Relaxed structures: B5Bi2As2Sb

Biaxial strain was applied to B5Bi2As2Sb in the (0001) plane. Positive strain is tensile. Indices refer to the conventional cell of the ordered crystal (R3m). The atoms and the rest of the lattice relaxed, so that the only stress is the imposed one.

B5Bi2As2Sb (R3m), relaxed in r2SCAN+SOC:
{"group": "R3m", "cell": {"a": 3.65, "c": 44.861}, "sites": [["As", "3a", 0, 0, 0.1509], ["As", "3a", 0, 0, 0.3515], ["B", "3a", 0, 0, 0.004], ["B", "3a", 0, 0, 0.197], ["B", "3a", 0, 0, 0.3971], ["B", "3a", 0, 0, 0.5977], ["B", "3a", 0, 0, 0.8033], ["Bi", "3a", 0, 0, 0.7501], ["Bi", "3a", 0, 0, 0.9507], ["Sb", "3a", 0, 0, 0.5477]]}

B5Bi2As2Sb (R3m), -1% biaxial strain in the (0001) plane, relaxed in r2SCAN:
{"group": "R3m", "cell": {"a": 3.616, "c": 44.99}, "sites": [["As", "3a", 0, 0, 0.1509], ["As", "3a", 0, 0, 0.3516], ["B", "3a", 0, 0, 0.0039], ["B", "3a", 0, 0, 0.1968], ["B", "3a", 0, 0, 0.397], ["B", "3a", 0, 0, 0.5976], ["B", "3a", 0, 0, 0.8033], ["Bi", "3a", 0, 0, 0.7502], ["Bi", "3a", 0, 0, 0.9508], ["Sb", "3a", 0, 0, 0.5478]]}

B5Bi2As2Sb (R3m), -1% biaxial strain in the (0001) plane, relaxed in PBEsol:
{"group": "R3m", "cell": {"a": 3.597, "c": 44.784}, "sites": [["As", "3a", 0, 0, 0.6485], ["As", "3a", 0, 0, 0.8492], ["B", "3a", 0, 0, 0.1967], ["B", "3a", 0, 0, 0.4024], ["B", "3a", 0, 0, 0.603], ["B", "3a", 0, 0, 0.8032], ["B", "3a", 0, 0, 0.996], ["Bi", "3a", 0, 0, 0.0491], ["Bi", "3a", 0, 0, 0.2497], ["Sb", "3a", 0, 0, 0.4522]]}

B5Bi2As2Sb (R3m), -1% biaxial strain in the (0001) plane, relaxed in r2SCAN+SOC:
{"group": "R3m", "cell": {"a": 3.613, "c": 44.981}, "sites": [["As", "3a", 0, 0, 0.1509], ["As", "3a", 0, 0, 0.3516], ["B", "3a", 0, 0, 0.004], ["B", "3a", 0, 0, 0.1968], ["B", "3a", 0, 0, 0.397], ["B", "3a", 0, 0, 0.5976], ["B", "3a", 0, 0, 0.8033], ["Bi", "3a", 0, 0, 0.7502], ["Bi", "3a", 0, 0, 0.9508], ["Sb", "3a", 0, 0, 0.5478]]}

B5Bi2As2Sb (R3m), +1% biaxial strain in the (0001) plane, relaxed in r2SCAN:
{"group": "R3m", "cell": {"a": 3.689, "c": 44.756}, "sites": [["As", "3a", 0, 0, 0.1509], ["As", "3a", 0, 0, 0.3515], ["B", "3a", 0, 0, 0.0039], ["B", "3a", 0, 0, 0.1971], ["B", "3a", 0, 0, 0.3973], ["B", "3a", 0, 0, 0.5979], ["B", "3a", 0, 0, 0.8033], ["Bi", "3a", 0, 0, 0.75], ["Bi", "3a", 0, 0, 0.9506], ["Sb", "3a", 0, 0, 0.5477]]}

B5Bi2As2Sb (R3m), +1% biaxial strain in the (0001) plane, relaxed in PBEsol:
{"group": "R3m", "cell": {"a": 3.67, "c": 44.522}, "sites": [["As", "3a", 0, 0, 0.6486], ["As", "3a", 0, 0, 0.8492], ["B", "3a", 0, 0, 0.1967], ["B", "3a", 0, 0, 0.4021], ["B", "3a", 0, 0, 0.6027], ["B", "3a", 0, 0, 0.8029], ["B", "3a", 0, 0, 0.996], ["Bi", "3a", 0, 0, 0.0494], ["Bi", "3a", 0, 0, 0.25], ["Sb", "3a", 0, 0, 0.4524]]}

B5Bi2As2Sb (R3m), +1% biaxial strain in the (0001) plane, relaxed in r2SCAN+SOC:
{"group": "R3m", "cell": {"a": 3.686, "c": 44.744}, "sites": [["As", "3a", 0, 0, 0.6485], ["As", "3a", 0, 0, 0.8491], ["B", "3a", 0, 0, 0.1967], ["B", "3a", 0, 0, 0.4021], ["B", "3a", 0, 0, 0.6027], ["B", "3a", 0, 0, 0.8029], ["B", "3a", 0, 0, 0.9961], ["Bi", "3a", 0, 0, 0.0494], ["Bi", "3a", 0, 0, 0.25], ["Sb", "3a", 0, 0, 0.4523]]}

B5Bi2As2Sb (R3m), +2% biaxial strain in the (0001) plane, relaxed in r2SCAN:
{"group": "R3m", "cell": {"a": 3.726, "c": 44.646}, "sites": [["As", "3a", 0, 0, 0.6485], ["As", "3a", 0, 0, 0.8491], ["B", "3a", 0, 0, 0.1968], ["B", "3a", 0, 0, 0.402], ["B", "3a", 0, 0, 0.6026], ["B", "3a", 0, 0, 0.8028], ["B", "3a", 0, 0, 0.9961], ["Bi", "3a", 0, 0, 0.0496], ["Bi", "3a", 0, 0, 0.2502], ["Sb", "3a", 0, 0, 0.4524]]}

B5Bi2As2Sb (R3m), +2% biaxial strain in the (0001) plane, relaxed in PBEsol:
{"group": "R3m", "cell": {"a": 3.706, "c": 44.398}, "sites": [["As", "3a", 0, 0, 0.1507], ["As", "3a", 0, 0, 0.3514], ["B", "3a", 0, 0, 0.004], ["B", "3a", 0, 0, 0.1972], ["B", "3a", 0, 0, 0.3974], ["B", "3a", 0, 0, 0.598], ["B", "3a", 0, 0, 0.8033], ["Bi", "3a", 0, 0, 0.7499], ["Bi", "3a", 0, 0, 0.9505], ["Sb", "3a", 0, 0, 0.5476]]}

B5Bi2As2Sb (R3m), +2% biaxial strain in the (0001) plane, relaxed in r2SCAN+SOC:
{"group": "R3m", "cell": {"a": 3.723, "c": 44.631}, "sites": [["As", "3a", 0, 0, 0.1508], ["As", "3a", 0, 0, 0.3515], ["B", "3a", 0, 0, 0.0039], ["B", "3a", 0, 0, 0.1972], ["B", "3a", 0, 0, 0.3974], ["B", "3a", 0, 0, 0.598], ["B", "3a", 0, 0, 0.8033], ["Bi", "3a", 0, 0, 0.7499], ["Bi", "3a", 0, 0, 0.9504], ["Sb", "3a", 0, 0, 0.5476]]}

B5Bi2As2Sb (R3m), +2% biaxial strain in the (0001) plane, other dimensions held, relaxed in r2SCAN:
{"group": "R3m", "cell": {"a": 3.726, "c": 44.871}, "sites": [["As", "3a", 0, 0, 0.6485], ["As", "3a", 0, 0, 0.8491], ["B", "3a", 0, 0, 0.1968], ["B", "3a", 0, 0, 0.4021], ["B", "3a", 0, 0, 0.6026], ["B", "3a", 0, 0, 0.8028], ["B", "3a", 0, 0, 0.9961], ["Bi", "3a", 0, 0, 0.0496], ["Bi", "3a", 0, 0, 0.2501], ["Sb", "3a", 0, 0, 0.4524]]}

B5Bi2As2Sb (R3m), +2% biaxial strain in the (0001) plane, other dimensions held, relaxed in PBEsol:
{"group": "R3m", "cell": {"a": 3.706, "c": 44.651}, "sites": [["As", "3a", 0, 0, 0.1508], ["As", "3a", 0, 0, 0.3514], ["B", "3a", 0, 0, 0.0039], ["B", "3a", 0, 0, 0.1972], ["B", "3a", 0, 0, 0.3974], ["B", "3a", 0, 0, 0.598], ["B", "3a", 0, 0, 0.8033], ["Bi", "3a", 0, 0, 0.7499], ["Bi", "3a", 0, 0, 0.9505], ["Sb", "3a", 0, 0, 0.5476]]}

B5Bi2As2Sb (R3m), +2% biaxial strain in the (0001) plane, other dimensions held, relaxed in r2SCAN+SOC:
{"group": "R3m", "cell": {"a": 3.723, "c": 44.861}, "sites": [["As", "3a", 0, 0, 0.1509], ["As", "3a", 0, 0, 0.3515], ["B", "3a", 0, 0, 0.0039], ["B", "3a", 0, 0, 0.1972], ["B", "3a", 0, 0, 0.3974], ["B", "3a", 0, 0, 0.5979], ["B", "3a", 0, 0, 0.8033], ["Bi", "3a", 0, 0, 0.7499], ["Bi", "3a", 0, 0, 0.9505], ["Sb", "3a", 0, 0, 0.5476]]}
